Mg6TeS4Se (Cm)

Mg6TeS4Se was derived from Cd6S5Se (P31m; itself made from CdS by substitution) by replacing 20% of the S by Te in an ordered pattern, then replacing Cd by Mg.

Structure relaxed by r2SCAN in our DFT code. Also run on that structure: the hybrid HSE06 (our DFT code). Relaxed separately: PBEsol (our DFT code).

Computing times, on virtual CPUs of a shared AMD EPYC server
Method | k-points | One run
r2SCAN (our DFT code) | 4×4×4 | 1.8 min on 1 CPU
PBEsol (our DFT code) | 4×4×4 | 69 s on 1 CPU
GLLB-SC (GPAW) | 4×4×4 | not given
B1WC (VASP) | 3×3×2 | not given
HSE06 (our DFT code) | 3×3×2 | 1.7 min on 1 CPU
One run is the wall time to compute the 12-atom cell from scratch, at fixed geometry with those k-points, plus any analysis of its bands, orbitals and charges, which differs between methods.

Spin-orbit coupling is left out of the properties listed below, though the crystal holds Te. The formation energy's elemental references include the S8 molecule.

data_Mg6TeS4Se
_symmetry_space_group_name_H-M 'Cm'
_symmetry_Int_Tables_number 8
_cell_length_a 7.178
_cell_length_b 12.469
_cell_length_c 6.657
_cell_angle_alpha 90
_cell_angle_beta 90.01
_cell_angle_gamma 90
loop_
_atom_site_label
_atom_site_fract_x
_atom_site_fract_y
_atom_site_fract_z
Te1 0.6625 0 0.123
S1 0.1679 0.1687 0.1217
S2 0.4955 0.1719 0.6201
Se1 0.0107 0 0.6198
Mg1 0.6552 0 0.5441
Mg2 0.0317 0 0.006
Mg3 0.1724 0.1724 0.4922
Mg4 0.4841 0.1825 0.9886

Property | Method and value
Band gap (eV) | r2SCAN gives 3.56, HSE06 gives 3.86, PBEsol gives 2.77
Formation energy (eV/atom) | r2SCAN gives −1.522, PBEsol gives −1.283
Volume per atom (Å³) | r2SCAN gives 24.83, PBEsol gives 24.63
Mean static permittivity | r2SCAN gives 6.9, PBEsol gives 7.5

In r2SCAN the gap is direct; the valence edge is mainly Te p, S p and Se p; the conduction edge is mainly Mg s and S s. AK13 in the program VASP disagrees on the band gap, giving 5.45 eV. GLLB-SC in the program GPAW disagrees on the band gap, giving 5.43 eV.

At 0 K, r2SCAN finds no imaginary vibration at the zone centre.